Relaxed structures: CsBiS2

Superlattices of CsBiS2 and CsSbS2 were built with (0001) interfaces. Each has n planes of Bi and then n of Sb, and n was varied. Indices refer to the conventional cell of the ordered crystal (R3m). Each stands free: its atoms and lattice relaxed, so the two kinds of layer share one in-plane lattice. The two pure crystals are given unstrained, in the same structure.

CsBiS2 (R3m), relaxed in HSE06:
{"group": "R3m", "cell": {"a": 4.167, "c": 24.397}, "sites": [["Bi", "3a", 0, 0, 0.8317], ["Cs", "3a", 0, 0, 0.0002], ["S", "3a", 0, 0, 0.2281], ["S", "3a", 0, 0, 0.4353]]}

Cs2BiSbS4 (R3m), 1 + 1 superlattice, unstable to distortion according to a learned potential, relaxed in PBEsol:
{"group": "R3m", "cell": {"a": 4.091, "c": 47.983}, "sites": [["Bi", "3a", 0, 0, 0.4159], ["Cs", "3a", 0, 0, 0.5008], ["Cs", "3a", 0, 0, 0.9991], ["S", "3a", 0, 0, 0.1152], ["S", "3a", 0, 0, 0.2184], ["S", "3a", 0, 0, 0.6135], ["S", "3a", 0, 0, 0.7165], ["Sb", "3a", 0, 0, 0.9159]]}

Cs2BiSbS4 (R3m), 1 + 1 superlattice, unstable to distortion according to a learned potential, relaxed in r2SCAN:
{"group": "R3m", "cell": {"a": 4.133, "c": 48.803}, "sites": [["Bi", "3a", 0, 0, 0.4159], ["Cs", "3a", 0, 0, 0.5007], ["Cs", "3a", 0, 0, 0.9992], ["S", "3a", 0, 0, 0.1147], ["S", "3a", 0, 0, 0.2188], ["S", "3a", 0, 0, 0.6131], ["S", "3a", 0, 0, 0.7171], ["Sb", "3a", 0, 0, 0.9159]]}

Cs2BiSbS4 (R3m), 2 + 2 superlattice, unstable to distortion according to a learned potential, relaxed in HSE06:
{"group": "R3m", "cell": {"a": 4.127, "c": 97.258}, "sites": [["Bi", "3a", 0, 0, 0.2925], ["Bi", "3a", 0, 0, 0.5417], ["Cs", "3a", 0, 0, 0.0008], ["Cs", "3a", 0, 0, 0.25], ["Cs", "3a", 0, 0, 0.4992], ["Cs", "3a", 0, 0, 0.75], ["S", "3a", 0, 0, 0.1401], ["S", "3a", 0, 0, 0.1924], ["S", "3a", 0, 0, 0.3909], ["S", "3a", 0, 0, 0.4432], ["S", "3a", 0, 0, 0.6418], ["S", "3a", 0, 0, 0.6939], ["S", "3a", 0, 0, 0.891], ["S", "3a", 0, 0, 0.9431], ["Sb", "3a", 0, 0, 0.0424], ["Sb", "3a", 0, 0, 0.7916]]}

Cs2BiSbS4 (R3m), 2 + 2 superlattice, unstable to distortion according to a learned potential, relaxed in PBEsol:
{"group": "R3m", "cell": {"a": 4.091, "c": 95.966}, "sites": [["Bi", "3a", 0, 0, 0.2925], ["Bi", "3a", 0, 0, 0.5417], ["Cs", "3a", 0, 0, 0.0008], ["Cs", "3a", 0, 0, 0.25], ["Cs", "3a", 0, 0, 0.4992], ["Cs", "3a", 0, 0, 0.75], ["S", "3a", 0, 0, 0.1404], ["S", "3a", 0, 0, 0.192], ["S", "3a", 0, 0, 0.3912], ["S", "3a", 0, 0, 0.4428], ["S", "3a", 0, 0, 0.6421], ["S", "3a", 0, 0, 0.6936], ["S", "3a", 0, 0, 0.8913], ["S", "3a", 0, 0, 0.9428], ["Sb", "3a", 0, 0, 0.0424], ["Sb", "3a", 0, 0, 0.7916]]}

Cs2BiSbS4 (R3m), 2 + 2 superlattice, unstable to distortion according to a learned potential, relaxed in r2SCAN:
{"group": "R3m", "cell": {"a": 4.133, "c": 97.605}, "sites": [["Bi", "3a", 0, 0, 0.2924], ["Bi", "3a", 0, 0, 0.5417], ["Cs", "3a", 0, 0, 0.0008], ["Cs", "3a", 0, 0, 0.25], ["Cs", "3a", 0, 0, 0.4993], ["Cs", "3a", 0, 0, 0.75], ["S", "3a", 0, 0, 0.1402], ["S", "3a", 0, 0, 0.1923], ["S", "3a", 0, 0, 0.391], ["S", "3a", 0, 0, 0.443], ["S", "3a", 0, 0, 0.6419], ["S", "3a", 0, 0, 0.6938], ["S", "3a", 0, 0, 0.8911], ["S", "3a", 0, 0, 0.943], ["Sb", "3a", 0, 0, 0.0424], ["Sb", "3a", 0, 0, 0.7916]]}

Cs2BiSbS4 (P3m1), 3 + 3 superlattice, unstable to distortion according to a learned potential, relaxed in PBEsol:
{"group": "P3m1", "cell": {"a": 4.091, "c": 47.968}, "sites": [["Bi", "1a", 0, 0, 0.4175], ["Bi", "1b", "1/3", "2/3", 0.2492], ["Bi", "1c", "2/3", "1/3", 0.0809], ["Cs", "1a", 0, 0, 0.5024], ["Cs", "1a", 0, 0, 0.9975], ["Cs", "1b", "1/3", "2/3", 0.3341], ["Cs", "1b", "1/3", "2/3", 0.8325], ["Cs", "1c", "2/3", "1/3", 0.1658], ["Cs", "1c", "2/3", "1/3", 0.6674], ["S", "1a", 0, 0, 0.1136], ["S", "1a", 0, 0, 0.2165], ["S", "1a", 0, 0, 0.6152], ["S", "1a", 0, 0, 0.7183], ["S", "1b", "1/3", "2/3", 0.0483], ["S", "1b", "1/3", "2/3", 0.4502], ["S", "1b", "1/3", "2/3", 0.5533], ["S", "1b", "1/3", "2/3", 0.9453], ["S", "1c", "2/3", "1/3", 0.2819], ["S", "1c", "2/3", "1/3", 0.3848], ["S", "1c", "2/3", "1/3", 0.7802], ["S", "1c", "2/3", "1/3", 0.8834], ["Sb", "1a", 0, 0, 0.9143], ["Sb", "1b", "1/3", "2/3", 0.7493], ["Sb", "1c", "2/3", "1/3", 0.5842]]}

Cs2BiSbS4 (P3m1), 3 + 3 superlattice, unstable to distortion according to a learned potential, relaxed in r2SCAN:
{"group": "P3m1", "cell": {"a": 4.133, "c": 48.789}, "sites": [["Bi", "1a", 0, 0, 0.4174], ["Bi", "1b", "1/3", "2/3", 0.2492], ["Bi", "1c", "2/3", "1/3", 0.081], ["Cs", "1a", 0, 0, 0.5023], ["Cs", "1a", 0, 0, 0.9976], ["Cs", "1b", "1/3", "2/3", 0.3341], ["Cs", "1b", "1/3", "2/3", 0.8325], ["Cs", "1c", "2/3", "1/3", 0.1658], ["Cs", "1c", "2/3", "1/3", 0.6674], ["S", "1a", 0, 0, 0.1132], ["S", "1a", 0, 0, 0.2171], ["S", "1a", 0, 0, 0.6147], ["S", "1a", 0, 0, 0.7187], ["S", "1b", "1/3", "2/3", 0.0489], ["S", "1b", "1/3", "2/3", 0.4496], ["S", "1b", "1/3", "2/3", 0.5536], ["S", "1b", "1/3", "2/3", 0.9449], ["S", "1c", "2/3", "1/3", 0.2814], ["S", "1c", "2/3", "1/3", 0.3853], ["S", "1c", "2/3", "1/3", 0.7798], ["S", "1c", "2/3", "1/3", 0.8839], ["Sb", "1a", 0, 0, 0.9144], ["Sb", "1b", "1/3", "2/3", 0.7493], ["Sb", "1c", "2/3", "1/3", 0.5842]]}

CsSbS2 (R3m), unstable to distortion according to a learned potential, relaxed in r2SCAN:
{"group": "R3m", "cell": {"a": 4.091, "c": 24.334}, "sites": [["Cs", "3a", 0, 0, 0.0002], ["S", "3a", 0, 0, 0.5634], ["S", "3a", 0, 0, 0.7729], ["Sb", "3a", 0, 0, 0.1681]]}
